Relaxed structures: MoSTe

One point defect at a time was put into MoSTe: S vacancy; Te vacancy; S-on-Te antisite. The perfect cell has 54 atoms. Its lattice was held, and the atoms relaxed.

MoSTe (P-6m2), relaxed in r2SCAN+rVV10:
{"group": "P-6m2", "cell": {"a": 3.343, "c": 13.332}, "sites": [["Mo", "1b", 0, 0, 0.5], ["Mo", "1e", "2/3", "1/3", 0], ["S", "2g", 0, 0, 0.1128], ["Te", "2i", "2/3", "1/3", 0.3592]]}

A neutral S vacancy in MoSTe (P-6m2), 54-atom cell, spin-polarized, relaxed in r2SCAN+rVV10:
{"group": "P3m1", "cell": {"a": 10.029, "c": 13.332}, "sites": [["Mo", "1a", 0, 0, 0.5005], ["Mo", "1b", "1/3", "2/3", 0.4998], ["Mo", "1c", "2/3", "1/3", 0.4998], ["Mo", "3d", 0.2222, 0.4444, 0.0009], ["Mo", "3d", 0.2383, 0.1192, 0.9955], ["Mo", "3d", 0.5542, 0.1084, 0.0001], ["Mo", "6e", 0.3333, 0.0002, 0.5], ["S", "1a", 0, 0, 0.9047], ["S", "1b", "1/3", "2/3", 0.1129], ["S", "1b", "1/3", "2/3", 0.8887], ["S", "1c", "2/3", "1/3", 0.1115], ["S", "1c", "2/3", "1/3", 0.8888], ["S", "6e", 0.0019, 0.3381, 0.8853], ["S", "6e", 0.3322, 0.0003, 0.1131], ["Te", "3d", 0.2216, 0.1108, 0.3589], ["Te", "3d", 0.2222, 0.4443, 0.3588], ["Te", "3d", 0.2222, 0.1111, 0.6415], ["Te", "3d", 0.2223, 0.4445, 0.6409], ["Te", "3d", 0.5556, 0.1112, 0.3587], ["Te", "3d", 0.5557, 0.1113, 0.6411]]}

A neutral S vacancy in MoSTe (P-6m2), 54-atom cell, spin-polarized, relaxed in rVV10:
{"group": "P3m1", "cell": {"a": 10.182, "c": 13.346}, "sites": [["Mo", "1a", 0, 0, 0.5001], ["Mo", "1b", "1/3", "2/3", 0.4996], ["Mo", "1c", "2/3", "1/3", 0.4995], ["Mo", "3d", 0.222, 0.444, 0.0007], ["Mo", "3d", 0.238, 0.119, 0.9961], ["Mo", "3d", 0.5543, 0.1086, 0.0007], ["Mo", "6e", 0.3332, 0.0003, 0.4997], ["S", "1a", 0, 0, 0.9051], ["S", "1b", "1/3", "2/3", 0.1139], ["S", "1b", "1/3", "2/3", 0.8873], ["S", "1c", "2/3", "1/3", 0.1133], ["S", "1c", "2/3", "1/3", 0.888], ["S", "6e", 0.0013, 0.3376, 0.8843], ["S", "6e", 0.3316, 0.0002, 0.1146], ["Te", "3d", 0.2216, 0.1108, 0.3562], ["Te", "3d", 0.222, 0.111, 0.6435], ["Te", "3d", 0.2222, 0.4443, 0.3564], ["Te", "3d", 0.2222, 0.4444, 0.6429], ["Te", "3d", 0.5555, 0.1111, 0.3562], ["Te", "3d", 0.5557, 0.1114, 0.6429]]}

A neutral S-on-Te antisite in MoSTe (P-6m2), 54-atom cell, relaxed in r2SCAN+rVV10:
{"group": "P3m1", "cell": {"a": 10.029, "c": 13.332}, "sites": [["Mo", "1a", 0, 0, 0.9998], ["Mo", "1b", "1/3", "2/3", 0.9995], ["Mo", "1c", "2/3", "1/3", 0], ["Mo", "3d", 0.1109, 0.2218, 0.4988], ["Mo", "3d", 0.1176, 0.5588, 0.5002], ["Mo", "3d", 0.4448, 0.2224, 0.4975], ["Mo", "6e", 0.0001, 0.3334, 0], ["S", "1b", "1/3", "2/3", 0.3901], ["S", "3d", 0.1108, 0.5554, 0.887], ["S", "3d", 0.1111, 0.2223, 0.1127], ["S", "3d", 0.1112, 0.2223, 0.887], ["S", "3d", 0.1118, 0.5559, 0.1127], ["S", "3d", 0.4444, 0.2222, 0.1128], ["S", "3d", 0.4445, 0.2222, 0.8871], ["Te", "1a", 0, 0, 0.3575], ["Te", "1a", 0, 0, 0.6398], ["Te", "1b", "1/3", "2/3", 0.6468], ["Te", "1c", "2/3", "1/3", 0.3567], ["Te", "1c", "2/3", "1/3", 0.6382], ["Te", "6e", 0.0039, 0.3375, 0.3585], ["Te", "6e", 0.3336, 0.0004, 0.6389]]}

A neutral S-on-Te antisite in MoSTe (P-6m2), 54-atom cell, relaxed in rVV10:
{"group": "P3m1", "cell": {"a": 10.182, "c": 13.346}, "sites": [["Mo", "1a", 0, 0, 0.9999], ["Mo", "1b", "1/3", "2/3", 0.9997], ["Mo", "1c", "2/3", "1/3", 0], ["Mo", "3d", 0.1109, 0.2217, 0.4986], ["Mo", "3d", 0.1177, 0.5589, 0.5001], ["Mo", "3d", 0.4448, 0.2224, 0.4973], ["Mo", "6e", 0.0001, 0.3335, 0], ["S", "1b", "1/3", "2/3", 0.3887], ["S", "3d", 0.1108, 0.5554, 0.8859], ["S", "3d", 0.1111, 0.2223, 0.114], ["S", "3d", 0.1112, 0.2223, 0.8859], ["S", "3d", 0.1118, 0.5559, 0.1141], ["S", "3d", 0.4444, 0.2222, 0.114], ["S", "3d", 0.4445, 0.2222, 0.886], ["Te", "1a", 0, 0, 0.355], ["Te", "1a", 0, 0, 0.6422], ["Te", "1b", "1/3", "2/3", 0.6493], ["Te", "1c", "2/3", "1/3", 0.3542], ["Te", "1c", "2/3", "1/3", 0.6404], ["Te", "6e", 0.0041, 0.3376, 0.3559], ["Te", "6e", 0.3336, 0.0004, 0.6411]]}
